Relaxed structures from a DFT study of Ti on Ta's site in LiTaO3 (R3c)

They can include metastable forms and reference structures, such as a clean host or a free molecule. Learned potentials proposed many of the starting structures, and made any amorphous part.

A periodic cell (Li16O48Ta15Ti, charge -1), relaxed in r2SCAN:
80
Lattice="5.1374 -8.8982 0 -5.1374 -8.8982 0 -5.1374 -2.9661 -9.201" pbc="T T T"
Li -5.146 -11.837 -9.174
Li -7.672 -7.419 -9.178
Li -2.581 -7.439 -9.177
Li 0.001 -11.86 -9.015
Ta -5.137 -14.832 -8.48
Ta -7.738 -10.387 -8.466
Ta -2.549 -10.409 -8.468
Ta -5.124 -5.902 -8.467
O -4.205 -19.506 -7.513
O -4.146 -16.16 -7.514
O -6.782 -15.02 -7.516
O -1.648 -15.042 -7.529
O -4.474 -13.305 -7.52
O -6.693 -11.705 -7.527
O -1.553 -11.685 -7.508
O -4.216 -10.584 -7.523
O -7.056 -8.847 -7.526
O -1.922 -8.842 -7.535
O -4.134 -7.259 -7.521
O -4.513 -4.4 -7.513
Li -5.136 -8.898 -6.892
Li -2.489 -13.315 -6.847
Li -0.008 -8.977 -6.846
Li -2.629 -4.403 -6.849
Ta -2.569 -16.313 -6.191
Ta -5.135 -11.87 -6.191
Ta -2.565 -7.418 -6.192
Ti -0.001 -11.871 -6.132
O -3.555 -17.635 -5.216
O -3.209 -14.782 -5.229
O -6.137 -13.186 -5.226
O -1.009 -13.159 -5.231
O -3.498 -12.056 -5.211
O -5.782 -10.333 -5.227
O -0.614 -10.341 -5.227
O -3.564 -8.742 -5.223
O -6.057 -7.616 -5.22
O -0.923 -7.623 -5.224
O -3.215 -5.896 -5.219
O -3.511 -3.191 -5.224
Li -0.003 -14.794 -4.599
Li -2.533 -10.39 -4.589
Li 2.545 -10.404 -4.596
Li 0.004 -5.931 -4.527
Ta -2.544 -13.34 -3.903
Ta -5.137 -8.9 -3.886
Ta -0.006 -8.926 -3.905
Ta -2.588 -4.432 -3.905
O -1.642 -17.993 -2.917
O -1.555 -14.673 -2.928
O -4.198 -13.558 -2.935
O 0.924 -13.553 -2.913
O -1.917 -11.815 -2.915
O -4.14 -10.226 -2.919
O 1.006 -10.222 -2.913
O -1.651 -9.109 -2.926
O -4.48 -7.374 -2.92
O 0.635 -7.374 -2.937
O -1.564 -5.756 -2.934
O -1.92 -2.909 -2.93
Li 0.003 -11.865 -2.276
Li -2.541 -7.396 -2.255
Li 2.543 -7.4 -2.254
Li 0.004 -2.994 -2.256
Ta -0.001 -14.84 -1.585
Ta -2.571 -10.378 -1.584
Ta 2.577 -10.382 -1.584
Ta 0.001 -5.935 -1.588
O -0.996 -16.158 -0.619
O -0.642 -13.302 -0.622
O -3.562 -11.706 -0.618
O 1.573 -11.706 -0.621
O -0.922 -10.583 -0.617
O -3.214 -8.853 -0.62
O 1.924 -8.855 -0.62
O -1.012 -7.252 -0.636
O -3.493 -6.132 -0.616
O 1.649 -6.148 -0.634
O -0.632 -4.394 -0.637
O -0.921 -1.682 -0.615

A periodic cell (Li16O48Ta15Ti, charge +1), relaxed in r2SCAN:
80
Lattice="5.1374 -8.8982 0 -5.1374 -8.8982 0 -5.1374 -2.9661 -9.201" pbc="T T T"
Li -2.652 -16.322 -9.156
Li -0.079 -11.79 -9.17
Li -5.101 -11.901 -9.141
Li -2.555 -7.425 -9.134
Ta -5.227 -6.104 -8.573
Ta -5.155 -14.825 -8.469
Ta -7.687 -10.394 -8.472
Ta -2.551 -10.369 -8.466
O -1.722 -15.104 -7.584
O -1.92 -8.795 -7.555
O -4.206 -19.47 -7.531
O -4.163 -16.145 -7.491
O -6.799 -15.007 -7.508
O -4.469 -13.289 -7.534
O -6.689 -11.711 -7.489
O -1.507 -11.602 -7.531
O -4.208 -10.579 -7.512
O -7.074 -8.872 -7.503
O -4.164 -7.278 -7.501
O -4.716 -4.557 -7.187
Li -2.437 -13.292 -6.942
Li -0.03 -8.835 -6.888
Li -5.138 -8.924 -6.819
Li -2.543 -4.448 -6.739
Ta -2.571 -16.313 -6.176
Ta -5.095 -11.873 -6.193
Ti 0.144 -11.624 -6.182
Ta -2.577 -7.422 -6.182
O -0.45 -13.474 -5.967
O -3.38 -12.11 -5.252
O -3.587 -17.625 -5.208
O -3.136 -14.738 -5.198
O -6.101 -13.173 -5.206
O -5.727 -10.351 -5.208
O -3.562 -8.735 -5.205
O -0.927 -7.651 -5.22
O -6.064 -7.649 -5.226
O -3.152 -5.869 -5.215
O -3.448 -3.105 -5.208
O -0.666 -10.363 -5.145
Li -2.564 -10.393 -4.569
Li -5.06 -5.997 -4.606
Li -0.086 -5.977 -4.629
Li -7.667 -10.354 -4.544
Ta -5.136 -8.903 -3.873
Ta -0.011 -8.916 -3.881
Ta -2.576 -4.398 -3.882
Ta -2.748 -13.334 -3.787
O -1.537 -14.591 -3.01
O -1.636 -18.005 -2.906
O 0.922 -13.52 -2.931
O -1.935 -11.826 -2.927
O -4.126 -10.223 -2.904
O 1.005 -10.193 -2.885
O -1.645 -9.09 -2.875
O -4.499 -7.344 -2.947
O 0.652 -7.329 -2.942
O -1.567 -5.752 -2.921
O -1.91 -2.894 -2.896
O -4.299 -13.463 -2.835
Li -2.527 -16.302 -2.259
Li -2.612 -7.388 -2.317
Li -0.063 -2.868 -2.267
Li -0.01 -11.845 -2.243
Ta 0.007 -14.802 -1.603
Ta -2.573 -10.361 -1.563
Ta 2.555 -10.376 -1.555
Ta -0.037 -6.035 -1.583
O -1.048 -16.109 -0.687
O -0.637 -13.283 -0.624
O 1.553 -11.697 -0.614
O -0.932 -10.585 -0.611
O -3.249 -8.873 -0.576
O 1.931 -8.832 -0.608
O -1.009 -7.327 -0.612
O -3.498 -6.16 -0.626
O 1.607 -6.101 -0.636
O -0.722 -4.463 -0.604
O -0.922 -1.69 -0.573
O -3.603 -11.661 -0.526

A periodic cell (Li16O48Ta15Ti, charge +3), relaxed in r2SCAN:
80
Lattice="5.1374 -8.8982 0 -5.1374 -8.8982 0 -5.1374 -2.9661 -9.201" pbc="T T T"
Li -2.672 -16.34 -9.147
Li -5.123 -11.91 -9.112
Li -2.548 -7.385 -9.104
Ta -5.202 -6.102 -8.573
Ta -5.157 -14.824 -8.48
Ta -7.687 -10.35 -8.468
Ta -2.601 -10.369 -8.502
O -4.249 -19.228 -7.5
O -4.071 -16.055 -7.48
O -6.776 -15.089 -7.494
O -4.564 -13.268 -7.506
O -1.632 -11.74 -7.49
O -4.23 -10.596 -7.503
O -1.898 -8.896 -7.507
O -7.052 -8.803 -7.515
O -4.137 -7.282 -7.495
O -1.582 -14.945 -7.428
O -6.765 -11.657 -7.432
O -4.401 -4.448 -7.381
Li -2.673 -13.356 -6.989
Li -5.127 -17.531 -6.86
Li -7.558 -13.383 -6.882
Li -5.143 -8.912 -6.836
Ti -0.146 -11.365 -6.474
Ta -2.515 -16.293 -6.151
Ta -5.141 -11.84 -6.163
Ta -2.582 -7.48 -6.175
O 0.257 -13.306 -5.987
O -3.901 -3.493 -5.378
O -3.554 -17.567 -5.173
O -3.107 -14.689 -5.191
O -6.206 -13.159 -5.209
O -3.462 -12.106 -5.195
O -5.789 -10.33 -5.188
O -0.711 -10.303 -5.167
O -3.559 -8.797 -5.193
O -6.019 -7.62 -5.19
O -0.893 -7.645 -5.234
O -3.132 -5.988 -5.126
Li -5.146 -14.855 -4.862
Li -2.578 -10.416 -4.512
Li -2.492 -19.098 -4.406
Li -5.023 -6.095 -4.433
Ta -5.114 -8.917 -3.869
Ta -0.023 -8.87 -3.863
Ta -2.538 -4.573 -3.814
Ta -2.791 -13.338 -3.733
O -1.571 -14.595 -2.963
O -2.023 -2.913 -3.006
O -1.621 -18.032 -2.884
O 0.891 -13.583 -2.943
O -1.944 -11.813 -2.927
O -4.137 -10.216 -2.85
O 1.002 -10.204 -2.937
O -1.64 -9.08 -2.862
O -4.524 -7.378 -2.886
O 0.663 -7.33 -2.894
O -4.347 -13.467 -2.789
O -1.596 -5.825 -2.821
Li -2.497 -16.33 -2.328
Li -0.011 -11.866 -2.337
Li -0.121 -2.856 -2.313
Li -2.645 -7.448 -2.238
Ta -0.019 -14.801 -1.563
Ta 2.513 -10.4 -1.571
Ta -2.556 -10.369 -1.544
Ta -0.001 -6.048 -1.543
O -1.059 -16.147 -0.662
O -0.661 -13.295 -0.591
O 1.546 -11.728 -0.616
O -0.917 -10.577 -0.596
Li -5.18 -8.914 -0.611
O 1.907 -8.865 -0.605
O -3.222 -8.846 -0.565
O -3.501 -6.144 -0.623
O 1.628 -6.104 -0.572
O -0.722 -4.481 -0.554
O -0.941 -1.762 -0.64
O -3.577 -11.653 -0.509
O -0.993 -7.308 -0.55

A periodic cell (Li16O48Ta15Ti, atomic moments summing to 0.8 μB), relaxed in r2SCAN:
80
Lattice="5.1374 -8.8982 0 -5.1374 -8.8982 0 -5.1374 -2.9661 -9.201" pbc="T T T"
Li -5.133 -11.871 -9.191
Li -7.679 -7.409 -9.178
Li -2.565 -7.426 -9.169
Li 0.006 -11.884 -9.058
Ta -5.141 -14.84 -8.475
Ta -7.708 -10.386 -8.484
Ta -2.557 -10.391 -8.477
Ta -5.124 -5.915 -8.469
O -4.194 -19.496 -7.507
O -4.135 -16.152 -7.504
O -6.782 -15.034 -7.513
O -1.646 -15.05 -7.525
O -4.489 -13.302 -7.512
O -6.694 -11.706 -7.52
O -1.568 -11.703 -7.524
O -4.211 -10.585 -7.516
O -7.05 -8.851 -7.521
O -1.926 -8.844 -7.528
O -4.128 -7.252 -7.513
O -4.511 -4.395 -7.519
Li -2.532 -13.349 -6.897
Li -5.127 -8.889 -6.874
Li -0.009 -8.946 -6.853
Li -2.625 -4.441 -6.873
Ta -2.554 -16.332 -6.194
Ta -5.138 -11.851 -6.21
Ti -0.05 -11.812 -6.233
Ta -2.565 -7.424 -6.183
O -3.557 -17.633 -5.214
O -3.171 -14.765 -5.227
O -6.181 -13.157 -5.226
O -0.994 -13.146 -5.215
O -3.505 -12.08 -5.201
O -5.781 -10.333 -5.226
O -0.615 -10.33 -5.244
O -3.567 -8.743 -5.216
O -6.051 -7.624 -5.215
O -0.922 -7.623 -5.218
O -3.204 -5.885 -5.214
O -3.564 -3.192 -5.199
Li -2.549 -10.388 -4.584
Li 2.551 -10.388 -4.569
Li -5.132 -5.925 -4.618
Li 0.009 -5.943 -4.556
Ta -2.578 -13.349 -3.863
Ta -5.136 -8.903 -3.875
Ta -0.007 -8.923 -3.898
Ta -2.563 -4.487 -3.856
O -1.641 -18.003 -2.914
O -1.557 -14.663 -2.914
O -4.221 -13.563 -2.928
O 0.922 -13.544 -2.917
O -1.915 -11.82 -2.92
O -4.134 -10.221 -2.91
O 1.007 -10.219 -2.913
O -1.647 -9.122 -2.924
O -4.486 -7.364 -2.919
O 0.64 -7.365 -2.943
O -1.556 -5.788 -2.92
O -1.934 -2.923 -2.931
Li 0.005 -11.858 -2.253
Li -2.554 -7.431 -2.27
Li 2.555 -7.421 -2.277
Li -0.006 -2.982 -2.26
Ta 0.005 -14.847 -1.578
Ta -2.571 -10.386 -1.576
Ta 2.575 -10.387 -1.58
Ta 0.014 -5.951 -1.572
O -0.987 -16.156 -0.606
O -0.63 -13.305 -0.619
O -3.567 -11.71 -0.618
O 1.568 -11.699 -0.614
O -0.922 -10.596 -0.614
O -3.203 -8.851 -0.613
O 1.936 -8.843 -0.623
O -0.997 -7.267 -0.621
O -3.481 -6.139 -0.612
O 1.664 -6.141 -0.631
O -0.63 -4.41 -0.639
O -0.922 -1.699 -0.616

A periodic cell (Li16O48Ta15Ti, charge +2, atomic moments summing to 0.9 μB), relaxed in r2SCAN:
80
Lattice="5.1374 -8.8982 0 -5.1374 -8.8982 0 -5.1374 -2.9661 -9.201" pbc="T T T"
Li -2.701 -16.332 -9.146
Li -5.102 -11.914 -9.133
Li -2.55 -7.428 -9.131
Ta -5.25 -6.192 -8.65
Ta -5.169 -14.822 -8.471
Ta -7.663 -10.378 -8.482
Ta -2.538 -10.382 -8.447
O -1.693 -15.07 -7.567
O -4.208 -19.373 -7.524
O -4.139 -16.117 -7.493
O -6.801 -15.016 -7.502
O -4.502 -13.277 -7.532
O -6.694 -11.685 -7.476
O -1.487 -11.645 -7.486
O -4.191 -10.584 -7.49
O -7.056 -8.849 -7.514
O -1.923 -8.807 -7.536
O -4.164 -7.266 -7.51
O -4.683 -4.532 -7.217
Li -2.574 -13.325 -7.033
Li -5.161 -17.655 -6.897
Li -5.134 -8.92 -6.8
Li -7.565 -13.34 -6.724
Ta -2.559 -16.309 -6.173
Ta -5.096 -11.86 -6.178
Ti 0.153 -11.502 -6.222
Ta -2.583 -7.422 -6.174
O -0.277 -13.509 -6.067
O -3.587 -17.607 -5.205
O -3.098 -14.707 -5.214
O -6.121 -13.162 -5.21
O -3.392 -12.111 -5.232
O -5.74 -10.344 -5.196
O -3.569 -8.733 -5.201
O -6.056 -7.647 -5.218
O -0.932 -7.635 -5.21
O -3.177 -5.866 -5.216
O -3.499 -3.119 -5.224
O -0.678 -10.324 -5.144
Li -0.08 -5.959 -4.662
Li -2.579 -10.391 -4.547
Li 2.595 -10.351 -4.53
Li -5.048 -6.091 -4.501
Ta -5.143 -8.91 -3.864
Ta -0.02 -8.909 -3.873
Ta -2.583 -4.414 -3.876
Ta -2.759 -13.335 -3.762
O -1.542 -14.598 -2.997
O -1.634 -18.01 -2.889
O 0.909 -13.53 -2.931
O -1.937 -11.824 -2.925
O -4.119 -10.219 -2.901
O 1.005 -10.183 -2.882
O -1.645 -9.085 -2.861
O -4.511 -7.346 -2.936
O 0.676 -7.332 -2.947
O -1.571 -5.764 -2.929
O -1.928 -2.896 -2.903
O -4.312 -13.471 -2.818
Li -2.508 -16.315 -2.262
Li -5.199 -11.756 -2.332
Li -0.017 -11.843 -2.254
Li -2.623 -7.39 -2.331
Ta 0.001 -14.803 -1.587
Ta 2.55 -10.38 -1.553
Ta -0.01 -6.08 -1.613
Ta -2.583 -10.364 -1.549
O -1.045 -16.115 -0.66
O -0.643 -13.287 -0.612
O 1.545 -11.697 -0.61
O -0.936 -10.587 -0.61
O 1.947 -8.844 -0.581
O -1.006 -7.338 -0.617
O -3.494 -6.161 -0.633
O 1.597 -6.122 -0.608
O -0.772 -4.512 -0.627
O -0.919 -1.715 -0.564
O -3.614 -11.684 -0.544
O -3.257 -8.886 -0.541
Li 5.061 -8.841 -0.05

A periodic cell (Li16O48Ta15Ti, charge -2, atomic moments summing to 0.9 μB), relaxed in r2SCAN:
80
Lattice="5.1374 -8.8982 0 -5.1374 -8.8982 0 -5.1374 -2.9661 -9.201" pbc="T T T"
Li -5.146 -11.83 -9.188
Li -7.669 -7.415 -9.179
Li -2.58 -7.432 -9.189
Li 0.013 -11.868 -9.012
Ta -5.136 -14.832 -8.482
Ta -7.723 -10.389 -8.492
Ta -2.555 -10.404 -8.476
Ta -5.113 -5.925 -8.49
O -4.192 -19.466 -7.543
O -4.15 -16.161 -7.515
O -6.784 -15.022 -7.514
O -1.657 -15.046 -7.528
O -4.471 -13.306 -7.516
O -6.688 -11.706 -7.526
O -1.567 -11.685 -7.53
O -4.218 -10.587 -7.517
O -7.059 -8.845 -7.512
O -1.923 -8.84 -7.528
O -4.128 -7.274 -7.522
O -4.516 -4.446 -7.515
Li -5.137 -8.901 -6.898
Li -2.63 -4.4 -6.855
Li -2.469 -13.319 -6.835
Li -0.006 -8.976 -6.838
Ta -2.561 -16.311 -6.201
Ta -5.134 -11.878 -6.19
Ti 0.043 -11.852 -6.196
Ta -2.563 -7.413 -6.19
O -3.548 -17.624 -5.203
O -3.227 -14.792 -5.227
O -6.128 -13.194 -5.222
O -1.041 -13.166 -5.16
O -3.505 -12.054 -5.207
O -5.782 -10.331 -5.223
O -0.643 -10.281 -5.197
O -3.569 -8.743 -5.217
O -6.05 -7.613 -5.216
O -0.928 -7.6 -5.222
O -3.222 -5.9 -5.213
O -3.452 -3.201 -5.215
Li -0.008 -14.785 -4.607
Li -2.531 -10.393 -4.591
Li 2.548 -10.398 -4.609
Li 0.008 -5.933 -4.514
Ta -2.507 -13.363 -3.931
Ta -0.022 -8.96 -3.935
Ta -5.138 -8.901 -3.888
Ta -2.595 -4.42 -3.912
O -1.645 -17.993 -2.914
O -1.558 -14.692 -2.904
O -4.213 -13.559 -2.933
O 0.917 -13.553 -2.906
O -1.945 -11.821 -2.885
O -4.151 -10.22 -2.911
O 1.009 -10.23 -2.907
O -1.667 -9.102 -2.9
O -4.481 -7.374 -2.915
O 0.617 -7.374 -2.926
O -1.573 -5.756 -2.939
O -1.916 -2.908 -2.913
Li -0.007 -11.865 -2.284
Li -2.533 -7.394 -2.254
Li 2.528 -7.407 -2.266
Li 0.014 -3.003 -2.257
Ta -0.001 -14.843 -1.588
Ta -2.559 -10.373 -1.6
Ta 2.576 -10.382 -1.589
Ta 0.018 -5.932 -1.629
O -0.995 -16.158 -0.61
O -0.642 -13.301 -0.616
O -3.564 -11.696 -0.608
O 1.568 -11.705 -0.613
O -0.915 -10.585 -0.61
O -3.221 -8.851 -0.613
O 1.922 -8.853 -0.622
O -1.004 -7.242 -0.635
O -3.489 -6.125 -0.626
O 1.654 -6.144 -0.633
O -0.645 -4.404 -0.638
O -0.925 -1.684 -0.615

A periodic cell (Li16O48Ta15Ti, charge +3), relaxed in r2SCAN:
80
Lattice="5.1374 -8.8982 0 -5.1374 -8.8982 0 -5.1374 -2.9661 -9.201" pbc="T T T"
Li -5.068 -11.938 -9.16
Li -2.762 -16.406 -9.141
Li -7.645 -16.264 -9.127
Ta -5.298 -6.231 -8.731
Ta -7.487 -10.399 -8.614
Ta -5.107 -14.827 -8.503
Ta -2.568 -10.352 -8.503
O -6.576 -11.713 -7.582
O -4.1 -16.157 -7.542
O -6.753 -15.093 -7.546
O -1.607 -15.031 -7.492
O -4.482 -13.32 -7.5
O -1.568 -11.738 -7.535
O -4.18 -10.574 -7.505
O -7.082 -8.89 -7.519
O -1.933 -8.845 -7.515
O -4.165 -7.217 -7.536
O -4.049 -19.933 -7.348
Li -7.293 -13.421 -6.898
Li -2.589 -13.42 -6.937
Li -5.134 -8.892 -6.801
Li -0.08 -8.675 -6.755
O -3.753 -3.396 -6.646
Ta -2.585 -16.328 -6.174
Ta -5.086 -11.823 -6.181
Ta -2.606 -7.394 -6.2
Ti -0.477 -11.74 -6.047
O -3.646 -17.648 -5.259
O -3.231 -5.782 -5.31
O -3.231 -14.795 -5.209
O -1.043 -13.22 -5.194
O -6.19 -13.135 -5.248
O -3.48 -12.062 -5.176
O -5.763 -10.328 -5.21
O -0.86 -10.248 -5.165
O -3.604 -8.695 -5.224
O -6.088 -7.631 -5.201
O -0.964 -7.599 -5.208
O -3.648 -3.001 -5.229
Li -5.152 -14.811 -4.802
Li -2.529 -19.191 -4.564
Li -5.137 -5.927 -4.638
Li -2.702 -10.325 -4.468
Ta -2.561 -13.377 -3.873
Ta -5.141 -8.864 -3.878
Ta -0.04 -8.929 -3.88
Ta -2.545 -4.536 -3.859
O -1.964 -2.931 -2.977
O -1.64 -18.037 -2.91
O -1.588 -14.691 -2.891
O 0.931 -13.569 -2.923
O -4.267 -13.535 -2.912
O -1.972 -11.854 -2.86
O -4.112 -10.19 -2.92
O 0.99 -10.232 -2.94
O -1.639 -9.1 -2.854
O -4.487 -7.35 -2.919
O 0.706 -7.392 -2.932
O -1.579 -5.84 -2.934
Li -5.158 -11.799 -2.734
Li -2.488 -16.379 -2.291
Li -0.013 -11.886 -2.257
Li -2.61 -7.465 -2.341
Ta 0.119 -6.016 -1.732
Ta -0.014 -14.829 -1.584
Ta -2.572 -10.403 -1.552
Ta 2.558 -10.397 -1.592
O -0.932 -7.317 -0.67
O -1.019 -16.162 -0.624
O -0.625 -13.298 -0.635
O 1.571 -11.729 -0.636
O -0.92 -10.601 -0.607
O -3.218 -8.867 -0.588
O 1.941 -8.858 -0.632
O 1.639 -6.105 -0.608
O -0.817 -4.57 -0.641
O -0.935 -1.72 -0.563
O -3.619 -11.653 -0.497
O -3.55 -6.23 -0.521
Li -5.166 -8.886 -0.217

A periodic cell (Li16O48Ta15Ti, charge +2, atomic moments summing to 0.8 μB), relaxed in r2SCAN:
80
Lattice="5.1374 -8.8982 0 -5.1374 -8.8982 0 -5.1374 -2.9661 -9.201" pbc="T T T"
Li -2.558 -16.286 -9.166
Li -5.115 -11.937 -9.154
Li -2.571 -7.378 -9.131
Ta -5.156 -14.848 -8.484
Ta -7.664 -10.376 -8.486
Ta -2.639 -10.344 -8.527
Ta -5.117 -5.87 -8.468
O -4.245 -19.34 -7.562
O -4.536 -4.298 -7.584
O -4.104 -16.093 -7.482
O -6.796 -15.056 -7.522
O -1.633 -15.004 -7.525
O -4.565 -13.275 -7.522
O -1.7 -11.752 -7.522
O -4.253 -10.592 -7.523
O -1.947 -8.868 -7.525
O -7.034 -8.835 -7.519
O -4.13 -7.213 -7.501
O -6.787 -11.699 -7.423
Li -7.736 -13.403 -6.996
Li -2.7 -13.4 -6.988
Li -5.137 -17.649 -6.839
Li -5.119 -8.881 -6.844
Ti -0.17 -11.525 -6.573
Ta -2.495 -16.311 -6.196
Ta -5.157 -11.864 -6.171
Ta -2.583 -7.431 -6.185
O -0.651 -10.277 -5.315
O -3.544 -17.571 -5.212
O -3.03 -14.671 -5.241
O -6.205 -13.157 -5.183
O -3.463 -12.11 -5.223
O -5.774 -10.329 -5.212
O -3.562 -8.753 -5.212
O -6.014 -7.622 -5.214
O -0.911 -7.608 -5.245
O -3.18 -5.893 -5.176
O -0.09 -12.991 -5.112
O 1.078 -12.339 -5.07
Li -5.114 -14.887 -4.652
Li -2.536 -10.399 -4.595
Li -2.488 -19.1 -4.438
Li -5.053 -6.071 -4.417
Ta -5.114 -8.924 -3.871
Ta -0.01 -8.892 -3.909
Ta -2.729 -13.35 -3.773
Ta -2.509 -4.594 -3.777
O -1.895 -11.821 -2.977
O 1.005 -10.226 -2.971
O -1.996 -2.924 -2.996
O -1.645 -18.023 -2.939
O -1.547 -14.612 -2.944
O -4.312 -13.521 -2.879
O -4.128 -10.24 -2.904
O -1.64 -9.112 -2.936
O -4.511 -7.382 -2.896
O 0.64 -7.34 -2.941
O 0.981 -13.608 -2.817
O -1.572 -5.88 -2.835
Li -2.549 -16.333 -2.347
Li 0.015 -11.885 -2.285
Li -2.622 -7.499 -2.25
Li -0.073 -2.915 -2.211
Ta -2.545 -10.396 -1.597
Ta 2.527 -10.388 -1.596
Ta -0.004 -14.846 -1.538
Ta -0.017 -5.977 -1.514
O -0.938 -1.733 -0.684
O -1.02 -16.187 -0.611
O -0.656 -13.321 -0.584
O -3.561 -11.696 -0.618
O 1.552 -11.704 -0.619
O -0.909 -10.606 -0.633
O -3.165 -8.849 -0.627
O 1.897 -8.848 -0.648
O -3.475 -6.156 -0.599
O 1.67 -6.11 -0.626
O -0.638 -4.43 -0.604
O -0.956 -7.311 -0.548
Li -5.116 -8.954 -0.222

A periodic cell (Li38O114Ta37Ti, charge -1), relaxed in r2SCAN:
190
Lattice="7.706 10.3812 4.6005 12.8434 -1.483 -4.6005 -5.1374 11.8642 -4.6005" pbc="T T T"
Li 7.706 10.383 -9.013
O 8.331 8.946 -7.505
O 6.149 10.559 -7.504
O 8.636 11.641 -7.506
Li 5.203 8.927 -6.844
Li 10.218 8.936 -6.845
Li 7.699 13.278 -6.844
Ta 10.273 5.932 -6.178
Ta 2.571 10.381 -6.178
Ta 10.275 14.827 -6.178
Ti 7.706 10.379 -6.122
O 12.203 3.013 -5.223
O 9.276 4.605 -5.222
O 6.785 5.731 -5.224
O 11.926 5.722 -5.223
O 9.63 7.449 -5.209
O 4.496 7.463 -5.22
O 1.562 9.057 -5.221
O 6.693 9.087 -5.215
O 11.841 9.06 -5.218
O -0.923 10.173 -5.222
O 4.205 10.184 -5.207
O 9.334 10.152 -5.214
O 1.921 11.913 -5.225
O 7.092 11.907 -5.215
O 12.197 11.91 -5.225
O 4.14 13.505 -5.222
O 9.286 13.514 -5.207
O 6.784 14.623 -5.219
O 11.925 14.629 -5.224
O 9.634 16.367 -5.224
O 11.842 17.959 -5.221
Li 10.277 2.957 -4.562
Li 2.574 7.419 -4.563
Li 7.702 7.444 -4.593
Li 12.838 7.416 -4.563
Li 10.252 11.844 -4.591
Li -0.006 11.867 -4.562
Li 5.166 11.854 -4.589
Li 7.71 16.306 -4.563
Li 12.851 16.317 -4.562
Ta 10.297 -0.027 -3.852
Ta 12.849 4.444 -3.878
Ta 7.704 4.452 -3.88
Ta -0.009 8.893 -3.878
Ta 5.168 8.908 -3.899
Ta 10.249 8.921 -3.899
Ta -2.604 13.339 -3.852
Ta 2.572 13.346 -3.88
Ta 7.698 13.313 -3.9
Ta 12.84 13.344 -3.88
Ta 10.275 17.805 -3.878
Ta 15.423 17.83 -3.852
O 8.625 -0.206 -2.92
O 5.785 1.532 -2.922
O 10.916 1.536 -2.924
O 3.572 3.126 -2.921
O 8.706 3.129 -2.92
O 13.842 3.118 -2.914
O 6.058 4.244 -2.924
O 11.197 4.247 -2.922
O 3.216 5.978 -2.921
O 8.353 5.981 -2.92
O 13.49 5.981 -2.923
O 1.002 7.574 -2.921
O 6.144 7.574 -2.919
O 11.277 7.588 -2.924
O -1.654 8.7 -2.916
O 3.501 8.686 -2.926
O 8.626 8.694 -2.908
O 13.765 8.696 -2.92
O 0.646 10.426 -2.923
O 5.785 10.429 -2.909
O 10.92 10.434 -2.921
O 16.057 10.431 -2.924
O -1.56 12.025 -2.921
O 3.571 12.023 -2.917
O 8.708 12.023 -2.907
O 13.845 12.024 -2.922
O 0.924 13.142 -2.922
O 6.055 13.139 -2.921
O 11.194 13.143 -2.918
O 16.331 13.144 -2.922
O -1.924 14.881 -2.921
O 3.214 14.879 -2.925
O 8.34 14.873 -2.927
O 13.487 14.876 -2.923
O 1.001 16.472 -2.92
O 6.136 16.473 -2.918
O 11.273 16.474 -2.92
O 16.416 16.472 -2.919
O 3.488 17.59 -2.923
O 8.626 17.592 -2.923
O 13.762 17.585 -2.923
O 10.929 19.329 -2.916
Li 7.708 1.481 -2.266
Li 0.002 5.93 -2.262
Li 5.14 5.931 -2.265
Li 10.278 5.939 -2.271
Li 15.412 5.934 -2.262
Li 2.573 10.373 -2.271
Li 7.706 10.38 -2.269
Li 12.842 10.383 -2.264
Li -0.002 14.827 -2.266
Li 5.135 14.827 -2.265
Li 10.265 14.829 -2.271
Li 15.41 14.832 -2.266
Li 7.703 19.277 -2.262
Ta -0.001 2.958 -1.573
Ta 5.132 2.955 -1.569
Ta 10.279 2.963 -1.583
Ta 2.579 7.423 -1.588
Ta 7.707 7.413 -1.581
Ta 12.83 7.418 -1.588
Ta 17.988 7.416 -1.572
Ta -0.003 11.86 -1.583
Ta 5.137 11.863 -1.581
Ta 10.276 11.864 -1.581
Ta 15.424 11.863 -1.57
Ta 2.563 16.323 -1.569
Ta 7.71 16.298 -1.588
Ta 12.843 16.317 -1.584
Ta 5.132 20.766 -1.573
O 1.926 0.047 -0.615
O 4.135 1.644 -0.619
O 1.648 2.76 -0.616
O 6.789 2.76 -0.622
O 4.495 4.5 -0.623
O 9.632 4.499 -0.624
O 1.572 6.095 -0.62
O 6.706 6.091 -0.617
O 11.842 6.091 -0.62
O 4.222 7.211 -0.62
O 9.355 7.209 -0.62
O 14.487 7.212 -0.621
O 1.925 8.948 -0.622
O 7.063 8.945 -0.616
O 17.338 8.947 -0.617
O 12.196 8.951 -0.621
O 4.136 10.54 -0.619
O 9.275 10.542 -0.614
O 14.408 10.541 -0.621
O 19.548 10.542 -0.613
O 1.649 11.657 -0.623
O 6.785 11.659 -0.615
O 11.923 11.661 -0.618
O 17.06 11.657 -0.62
O 4.492 13.395 -0.619
O 9.631 13.397 -0.621
O 14.767 13.399 -0.623
O 1.565 14.987 -0.621
O 6.704 14.985 -0.619
O 11.841 14.99 -0.622
O 4.219 16.105 -0.622
O 9.356 16.107 -0.621
O 1.927 17.846 -0.621
O 7.063 17.84 -0.623
O 4.136 19.44 -0.614
O 1.647 20.557 -0.614
Li 2.573 4.446 0.036
Li 7.709 4.446 0.037
Li 5.139 8.899 0.039
Li 10.274 8.897 0.039
Li 15.413 8.902 0.036
Li 2.567 13.346 0.037
Li 7.708 13.345 0.039
Li 12.845 13.349 0.037
Li 5.135 17.793 0.036
Ta 5.137 5.931 0.723
Ta 10.273 5.931 0.721
Ta 2.568 10.381 0.721
Ta 7.705 10.38 0.724
Ta 12.842 10.381 0.723
Ta 5.136 14.829 0.723
Ta 10.275 14.829 0.721
O 3.488 5.729 1.678
O 5.784 7.465 1.68
O 10.917 7.466 1.68
O 3.574 9.06 1.682
O 8.706 9.056 1.685
O 13.844 9.056 1.679
O 6.057 10.179 1.683
O 11.193 10.177 1.681
O 8.354 11.912 1.682
O 6.14 13.505 1.682
O 8.626 14.621 1.68
O 5.785 16.362 1.676
Li 5.134 11.866 2.35
Li 7.705 7.411 2.35
Li 10.277 11.865 2.35
